Relaxed structures: CaNb2O6

Biaxial strain was applied to CaNb2O6 in the (001) plane. Positive strain is tensile. Indices refer to the conventional cell of the ordered crystal (P42/mnm). The atoms and the rest of the lattice relaxed, so that the only stress is the imposed one.

CaNb2O6 (P42/mnm), unstable to distortion according to a learned potential, relaxed in r2SCAN (VASP):
{"group": "P4_2/mnm", "cell": {"a": 4.872, "c": 9.578}, "sites": [["Ca", "2a", 0, 0, 0], ["Nb", "4e", 0, 0, 0.3331], ["O", "4f", 0.1752, 0.8248, 0.5], ["O", "8j", 0.2133, 0.7867, 0.1921]]}

CaNb2O6 (P42/mnm), unstable to distortion according to a learned potential, relaxed in PBEsol (VASP):
{"group": "P4_2/mnm", "cell": {"a": 4.858, "c": 9.531}, "sites": [["Ca", "2a", 0, 0, 0], ["Nb", "4e", 0, 0, 0.3333], ["O", "4f", 0.1761, 0.8239, 0.5], ["O", "8j", 0.213, 0.787, 0.192]]}

CaNb2O6 (P42/mnm), -1.2% biaxial strain in the (001) plane, relaxed in r2SCAN (VASP):
{"group": "P4_2/mnm", "cell": {"a": 4.814, "c": 9.651}, "sites": [["Ca", "2a", 0, 0, 0], ["Nb", "4e", 0, 0, 0.3341], ["O", "4f", 0.1761, 0.8239, 0.5], ["O", "8j", 0.2127, 0.7873, 0.1913]]}

CaNb2O6 (P42/mnm), -1.2% biaxial strain in the (001) plane, relaxed in PBEsol (VASP):
{"group": "P4_2/mnm", "cell": {"a": 4.8, "c": 9.605}, "sites": [["Ca", "2a", 0, 0, 0], ["Nb", "4e", 0, 0, 0.3343], ["O", "4f", 0.177, 0.823, 0.5], ["O", "8j", 0.2124, 0.7876, 0.1912]]}

CaNb2O6 (P42/mnm), -2.4% biaxial strain in the (001) plane, relaxed in r2SCAN (VASP):
{"group": "P4_2/mnm", "cell": {"a": 4.755, "c": 9.732}, "sites": [["Ca", "2a", 0, 0, 0], ["Nb", "4e", 0, 0, 0.3351], ["O", "4f", 0.1769, 0.8231, 0.5], ["O", "8j", 0.2118, 0.7882, 0.1906]]}

CaNb2O6 (P42/mnm), -2.4% biaxial strain in the (001) plane, relaxed in PBEsol (VASP):
{"group": "P4_2/mnm", "cell": {"a": 4.741, "c": 9.685}, "sites": [["Ca", "2a", 0, 0, 0], ["Nb", "4e", 0, 0, 0.3353], ["O", "4f", 0.1778, 0.8222, 0.5], ["O", "8j", 0.2114, 0.7885, 0.1905]]}

CaNb2O6 (P42/mnm), -3.6% biaxial strain in the (001) plane, relaxed in r2SCAN (VASP):
{"group": "P4_2/mnm", "cell": {"a": 4.697, "c": 9.819}, "sites": [["Ca", "2a", 0, 0, 0], ["Nb", "4e", 0, 0, 0.3361], ["O", "4f", 0.1774, 0.8226, 0.5], ["O", "8j", 0.2107, 0.7893, 0.1899]]}

CaNb2O6 (P42/mnm), -3.6% biaxial strain in the (001) plane, relaxed in PBEsol (VASP):
{"group": "P4_2/mnm", "cell": {"a": 4.683, "c": 9.773}, "sites": [["Ca", "2a", 0, 0, 0], ["Nb", "4e", 0, 0, 0.3363], ["O", "4f", 0.1783, 0.8217, 0.5], ["O", "8j", 0.2103, 0.7897, 0.1898]]}

CaNb2O6 (P42/mnm), -3.6% biaxial strain in the (001) plane, other dimensions held, relaxed in r2SCAN (VASP):
{"group": "P4_2/mnm", "cell": {"a": 4.697, "c": 9.578}, "sites": [["Ca", "2a", 0, 0, 0], ["Nb", "4e", 0, 0, 0.3353], ["O", "4f", 0.1789, 0.8211, 0.5], ["O", "8j", 0.2104, 0.7896, 0.1886]]}

CaNb2O6 (P42/mnm), -3.6% biaxial strain in the (001) plane, other dimensions held, relaxed in PBEsol (VASP):
{"group": "P4_2/mnm", "cell": {"a": 4.683, "c": 9.531}, "sites": [["Ca", "2a", 0, 0, 0], ["Nb", "4e", 0, 0, 0.3355], ["O", "4f", 0.1798, 0.8202, 0.5], ["O", "8j", 0.21, 0.79, 0.1883]]}
